Relaxed structures: YTi4Cu3O12

A uniaxial stress strained YTi4Cu3O12 along [111]. Positive strain is tensile. Indices refer to the conventional cell of the ordered crystal (Im-3). The atoms and the rest of the lattice relaxed, so that the only stress is the imposed one.

YTi4Cu3O12 (Im-3), spin-polarized, relaxed in PBE (VASP):
{"group": "Im-3", "cell": {"a": 7.472}, "sites": [["Cu", "6b", 0, 0, 0.5], ["O", "24g", 0, 0.2955, 0.1764], ["Ti", "8c", 0.25, 0.25, 0.25], ["Y", "2a", 0, 0, 0]]}

YTi4Cu3O12 (Im-3), -0.8% uniaxial strain along [111], spin-polarized, relaxed in PBE (VASP):
{"group": "R-3", "cell": {"a": 10.594, "c": 6.419}, "sites": [["Cu", "9e", 0, 0.5, 0], ["O", "18f", 0.0192, 0.8619, 0.6855], ["O", "18f", 0.0394, 0.7837, 0.08], ["Ti", "3b", 0, 0, 0.5], ["Ti", "9d", 0, 0.5, 0.5], ["Y", "3a", 0, 0, 0]]}

YTi4Cu3O12 (Im-3), +0.8% uniaxial strain along [111], spin-polarized, relaxed in PBE (VASP):
{"group": "R-3", "cell": {"a": 10.541, "c": 6.523}, "sites": [["Cu", "9e", 0, 0.5, 0], ["O", "18f", 0.019, 0.8617, 0.6853], ["O", "18f", 0.0399, 0.7841, 0.0788], ["Ti", "3b", 0, 0, 0.5], ["Ti", "9d", 0, 0.5, 0.5], ["Y", "3a", 0, 0, 0]]}

YTi4Cu3O12 (Im-3), +1.6% uniaxial strain along [111], spin-polarized, relaxed in PBE (VASP):
{"group": "R-3", "cell": {"a": 10.516, "c": 6.574}, "sites": [["Cu", "9e", 0, 0.5, 0], ["O", "18f", 0.019, 0.8617, 0.6852], ["O", "18f", 0.0401, 0.7843, 0.0783], ["Ti", "3b", 0, 0, 0.5], ["Ti", "9d", 0, 0.5, 0.5], ["Y", "3a", 0, 0, 0]]}

YTi4Cu3O12 (Im-3), +1.6% uniaxial strain along [111], other dimensions held, spin-polarized, relaxed in PBE (VASP):
{"group": "R-3", "cell": {"a": 10.567, "c": 6.574}, "sites": [["Cu", "9e", 0, 0.5, 0], ["O", "18f", 0.0192, 0.8618, 0.6852], ["O", "18f", 0.0398, 0.7841, 0.0783], ["Ti", "3b", 0, 0, 0.5], ["Ti", "9d", 0, 0.5, 0.5], ["Y", "3a", 0, 0, 0]]}
